Crystal record: Y3AlF12 (Im-3m)

This crystal was built from ScF3 (Pm-3m) by replacing Sc by Y, then replacing 25% of the Y by Al in an ordered pattern.

The geometry is from r2SCAN (VASP, 520 eV cutoff) under symmetry constraints. Single-point runs followed with the hybrid HSE06@PBE (GPAW). Values from PBEsol (VASP) and the machine-learned potential SevenNet-l3i5 follow a separate relaxation.

Computing times, on virtual CPUs of a shared server
Method | k-points | One run
r2SCAN (VASP) | 4×4×4 | not given
r2SCAN (GPAW) | 4×4×4 | 8.8 min on 4 CPUs
PBEsol (VASP) | 4×4×4 | not given
MS2 (GPAW) | 4×4×4 | 8.3 min on 4 CPUs
HSE06@PBE (GPAW) | 2×2×2 | 77 s on 4 CPUs
SevenNet-l3i5 | n/a | 1.1 s on 1 CPU
One run is the wall time to compute the 16-atom cell from scratch, at fixed geometry with those k-points, plus any analysis of its bands, orbitals and charges, which differs between methods.

A machine-learned potential finds that this structure, once disturbed, distorts and gains at least 10 meV per atom.

Property | Method and value
Band gap (eV) | r2SCAN gives 7.39, HSE06@PBE gives 8.80, PBEsol gives 6.74
Formation energy (eV/atom) | r2SCAN gives −4.216, PBEsol gives −3.924, SevenNet-l3i5 gives −3.941
Volume per atom (Å³) | r2SCAN gives 18.38, PBEsol gives 18.23, SevenNet-l3i5 gives 18.90
Bulk modulus (GPa) | SevenNet-l3i5 gives 81
Harmonic-mean electron mass (m_e) | r2SCAN gives 0.631, PBEsol gives 0.619

In r2SCAN the gap is direct in this ordered cell; the valence edge is mainly F p; the conduction edge is mainly Y s and F s.

At 0 K, SevenNet-l3i5 finds it unstable, with imaginary vibration at the zone centre (down to 68i cm⁻¹).

Cubic, Im-3m (No. 229), with a = 8.378 Å
F 12e (0, 0, 0.223), 12d (0, 1/4, 1/2)
Al 2a (0, 0, 0)
Y 6b (0, 0, 1/2)

Y has 6 F at 2.09 to 2.32 Å; Al has 6 F at 1.87 Å.